Relaxed structures: InGa5Al2N8

One point defect at a time was put into InGa5Al2N8: Ga-on-Al antisite; Ga vacancy (site 2 of 3). The perfect cell has 32 atoms. Its lattice was held, and the atoms relaxed.

InGa5Al2N8 (C222), relaxed in HSE06:
{"group": "C222", "cell": {"a": 9.051, "b": 9.054, "c": 4.521}, "sites": [["Al", "4e", 0.2454, 0, 0], ["Ga", "2d", 0, 0, 0.5], ["Ga", "4g", 0, 0.2454, 0], ["Ga", "4k", 0.25, 0.25, 0.503], ["In", "2c", 0, 0.5, 0.5], ["N", "8l", 0.1267, 0.1215, 0.2504], ["N", "8l", 0.1354, 0.37, 0.7755]]}

InGa5Al2N8 (C222), relaxed in r2SCAN+rVV10:
{"group": "C222", "cell": {"a": 9.034, "b": 9.044, "c": 4.519}, "sites": [["Al", "4g", 0, 0.2453, 0], ["Ga", "2d", 0, 0, 0.5], ["Ga", "4e", 0.2453, 0, 0], ["Ga", "4k", 0.25, 0.25, 0.4972], ["In", "2c", 0, 0.5, 0.5], ["N", "8l", 0.1214, 0.1267, 0.7496], ["N", "8l", 0.1303, 0.3642, 0.2236]]}

A neutral Ga-on-Al antisite in InGa5Al2N8 (C222), 32-atom cell, relaxed in HSE06:
32
Lattice="-4.5271 4.5255 -4.5209 4.5271 4.5255 -4.5209 4.5271 -4.5255 -4.5209" pbc="T T T"
N 3.43 3.375 -10.176
N 5.702 1.23 -10.057
N 1.206 5.722 -10.086
Ga 2.228 0.007 -9.043
Ga 6.826 0.007 -9.04
Al 4.527 2.305 -9.042
Ga 2.313 4.519 -9.042
N 3.352 1.23 -8.027
N 1.175 3.301 -8.032
N 1.132 -1.119 -7.882
N -1.096 1.145 -7.913
N 5.624 3.375 -7.908
Ga 2.271 -2.264 -6.761
Ga 0 0.006 -6.776
In 4.522 -0.007 -6.788
Ga -2.257 2.263 -6.775
Ga 2.256 2.262 -6.802
In 0.005 4.518 -6.774
N 1.101 1.15 -5.65
N 3.395 3.406 -5.681
N 5.623 -3.38 -5.65
N 3.352 -1.225 -5.531
N -1.179 3.297 -5.533
Al 4.527 -2.304 -4.521
Ga 2.214 -0.007 -4.521
Al 0 2.222 -4.521
Ga 4.527 2.306 -4.521
N 3.321 1.196 -3.477
N 1.179 3.297 -3.509
N -1.101 1.15 -3.392
Ga 0 0.006 -2.266
Ga 2.257 2.263 -2.267

A neutral Ga-on-Al antisite in InGa5Al2N8 (C222), 32-atom cell, relaxed in PBEsol:
32
Lattice="-4.5294 4.5276 -4.5243 4.5294 4.5276 -4.5243 4.5294 -4.5276 -4.5243" pbc="T T T"
N 3.431 3.378 -10.184
N 5.709 1.231 -10.063
N 1.209 5.727 -10.091
Ga 2.228 0.006 -9.051
Ga 6.831 0.006 -9.046
Al 4.529 2.306 -9.049
Ga 2.314 4.521 -9.047
N 3.35 1.231 -8.034
N 1.18 3.301 -8.038
N 1.131 -1.12 -7.888
N -1.098 1.146 -7.918
N 5.628 3.378 -7.913
Ga 2.271 -2.266 -6.769
Ga -0.001 0.005 -6.781
In 4.525 -0.006 -6.793
Ga -2.258 2.265 -6.782
Ga 2.258 2.262 -6.804
In 0.005 4.521 -6.78
N 5.627 -3.382 -5.655
N 1.101 1.15 -5.656
N 3.398 3.407 -5.685
N 3.35 -1.227 -5.535
N -1.184 3.298 -5.536
Al 4.529 -2.306 -4.524
Ga 2.215 -0.006 -4.526
Al 0 2.223 -4.524
Ga 4.529 2.308 -4.524
N 3.321 1.199 -3.482
N 1.184 3.298 -3.513
N -1.101 1.15 -3.393
Ga 0.001 0.005 -2.267
Ga 2.258 2.265 -2.266

A neutral Ga-on-Al antisite in InGa5Al2N8 (C222), 32-atom cell, relaxed in r2SCAN:
32
Lattice="-4.5256 4.5294 -4.5258 4.5256 4.5294 -4.5258 4.5256 -4.5294 -4.5258" pbc="T T T"
N 3.43 3.378 -10.187
N 5.702 1.234 -10.064
N 1.209 5.73 -10.093
Ga 2.227 0.006 -9.054
Al 4.526 2.308 -9.052
Ga 2.313 4.522 -9.05
Ga 6.824 0.006 -9.049
N 3.349 1.234 -8.039
N 1.177 3.3 -8.044
N 1.131 -1.12 -7.89
N -1.095 1.147 -7.922
N 5.621 3.378 -7.917
Ga 2.27 -2.267 -6.769
Ga -0.001 0.006 -6.783
In 4.52 -0.006 -6.795
Ga -2.256 2.266 -6.782
Ga 2.256 2.263 -6.809
In 0.006 4.523 -6.782
N 5.621 -3.383 -5.656
N 1.099 1.151 -5.656
N 3.394 3.41 -5.688
N 3.349 -1.23 -5.533
N -1.18 3.297 -5.536
Al 4.526 -2.308 -4.526
Ga 2.213 -0.007 -4.527
Al 0 2.223 -4.526
Ga 4.526 2.31 -4.526
N 3.317 1.201 -3.484
N 1.18 3.297 -3.516
N -1.099 1.151 -3.395
Ga 0.001 0.006 -2.268
Ga 2.256 2.266 -2.269

A neutral Ga-on-Al antisite in InGa5Al2N8 (C222), 32-atom cell, relaxed in r2SCAN+rVV10:
32
Lattice="-4.5172 4.522 -4.5191 4.5172 4.522 -4.5191 4.5172 -4.522 -4.5191" pbc="T T T"
N 3.424 3.373 -10.172
N 1.207 5.721 -10.078
N 5.692 1.232 -10.048
Ga 2.223 0.006 -9.041
Ga 6.812 0.006 -9.035
Al 4.517 2.304 -9.038
Ga 2.309 4.515 -9.037
N 3.342 1.232 -8.028
N 1.175 3.294 -8.032
N 1.129 -1.118 -7.878
N -1.093 1.145 -7.909
N 5.611 3.373 -7.905
Ga 2.266 -2.263 -6.76
Ga -0.001 0.005 -6.773
In 4.512 -0.006 -6.785
Ga -2.252 2.263 -6.773
Ga 2.251 2.259 -6.798
In 0.006 4.516 -6.773
N 3.388 3.404 -5.679
N 5.611 -3.377 -5.648
N 1.097 1.149 -5.648
N 3.342 -1.228 -5.525
N -1.179 3.292 -5.527
Al 4.517 -2.304 -4.519
Ga 2.209 -0.007 -4.52
Al 0 2.219 -4.519
Ga 4.517 2.306 -4.519
N 3.311 1.199 -3.48
N 1.179 3.292 -3.511
N -1.097 1.149 -3.39
Ga 0.001 0.005 -2.265
Ga 2.252 2.263 -2.265

A neutral Ga vacancy (site 2 of 3) in InGa5Al2N8 (C222), 32-atom cell, spin-polarized, relaxed in HSE06:
{"group": "C2", "cell": {"a": 12.802, "b": 9.042, "c": 9.051, "beta": 134.99}, "sites": [["Al", "4c", 0.2449, 0.2554, 0.7452], ["Al", "4c", 0.2492, 0.2459, 0.2418], ["Ga", "2a", 0, 0.997, 0], ["Ga", "2b", 0, 0.0019, 0.5], ["Ga", "2b", 0, 0.502, 0.5], ["Ga", "4c", 0.0002, 0.7541, 0.7465], ["Ga", "4c", 0.0069, 0.2468, 0.7587], ["Ga", "4c", 0.2497, 0.9951, 0.9998], ["In", "4c", 0.2424, 0.501, 0.4845], ["N", "4c", 0.1195, 0.1369, 0.5052], ["N", "4c", 0.1198, 0.6366, 0.5054], ["N", "4c", 0.1229, 0.8645, 0.2403], ["N", "4c", 0.1238, 0.3472, 0.2422], ["N", "4c", 0.1257, 0.3756, 0.7498], ["N", "4c", 0.129, 0.8751, 0.75], ["N", "4c", 0.129, 0.12, 0.0049], ["N", "4c", 0.1468, 0.6458, 0.0054]]}

A neutral Ga vacancy (site 2 of 3) in InGa5Al2N8 (C222), 32-atom cell, spin-polarized, relaxed in PBEsol:
{"group": "C2", "cell": {"a": 12.808, "b": 9.049, "c": 9.055, "beta": 134.99}, "sites": [["Al", "4c", 0.2474, 0.254, 0.7491], ["Al", "4c", 0.2497, 0.7463, 0.7577], ["Ga", "2a", 0, 0.9978, 0], ["Ga", "2b", 0, 0.0013, 0.5], ["Ga", "2b", 0, 0.5015, 0.5], ["Ga", "4c", 0.0022, 0.7528, 0.7509], ["Ga", "4c", 0.0075, 0.247, 0.7578], ["Ga", "4c", 0.2487, 0.4971, 0.0001], ["In", "4c", 0.2431, 0.5014, 0.4861], ["N", "4c", 0.1189, 0.6374, 0.5044], ["N", "4c", 0.1194, 0.1372, 0.5056], ["N", "4c", 0.1219, 0.8651, 0.239], ["N", "4c", 0.1258, 0.3455, 0.2471], ["N", "4c", 0.1262, 0.3761, 0.7501], ["N", "4c", 0.1288, 0.121, 0.0046], ["N", "4c", 0.1288, 0.8759, 0.7503], ["N", "4c", 0.1444, 0.6434, 0.005]]}

A neutral Ga vacancy (site 2 of 3) in InGa5Al2N8 (C222), 32-atom cell, spin-polarized, relaxed in r2SCAN:
{"group": "C2", "cell": {"a": 12.806, "b": 9.052, "c": 9.051, "beta": 134.98}, "sites": [["Al", "4c", 0.0009, 0.2548, 0.7549], ["Al", "4c", 0.0078, 0.7462, 0.7573], ["Ga", "2a", 0, 0.0017, 0], ["Ga", "2a", 0, 0.502, 0], ["Ga", "2b", 0, 0.4972, 0.5], ["Ga", "4c", 0.2473, 0.7536, 0.2464], ["Ga", "4c", 0.249, 0.7468, 0.7561], ["Ga", "4c", 0.2496, 0.9959, 0.9992], ["In", "4c", 0.2424, 0.0013, 0.5], ["N", "4c", 0.1137, 0.1374, 0.233], ["N", "4c", 0.1139, 0.6374, 0.2333], ["N", "4c", 0.1171, 0.3644, 0.4946], ["N", "4c", 0.1194, 0.8461, 0.495], ["N", "4c", 0.1212, 0.8753, 0.9921], ["N", "4c", 0.1238, 0.3757, 0.9977], ["N", "4c", 0.1242, 0.6204, 0.7534], ["N", "4c", 0.1406, 0.1447, 0.7864]]}

A neutral Ga vacancy (site 2 of 3) in InGa5Al2N8 (C222), 32-atom cell, spin-polarized, relaxed in r2SCAN+rVV10:
{"group": "C2", "cell": {"a": 12.783, "b": 9.038, "c": 9.034, "beta": 134.97}, "sites": [["Al", "4c", 0.0008, 0.2547, 0.7546], ["Al", "4c", 0.008, 0.7463, 0.7574], ["Ga", "2a", 0, 0.0016, 0], ["Ga", "2a", 0, 0.5019, 0], ["Ga", "2b", 0, 0.4974, 0.5], ["Ga", "4c", 0.2474, 0.7536, 0.2466], ["Ga", "4c", 0.2489, 0.7469, 0.7562], ["Ga", "4c", 0.2493, 0.9958, 0.9987], ["In", "4c", 0.2421, 0.0013, 0.5], ["N", "4c", 0.1138, 0.1375, 0.2331], ["N", "4c", 0.1139, 0.6375, 0.2334], ["N", "4c", 0.1172, 0.3647, 0.4947], ["N", "4c", 0.1186, 0.8467, 0.495], ["N", "4c", 0.1213, 0.8753, 0.9923], ["N", "4c", 0.1238, 0.3756, 0.9976], ["N", "4c", 0.1244, 0.6203, 0.7536], ["N", "4c", 0.1401, 0.1442, 0.7852]]}
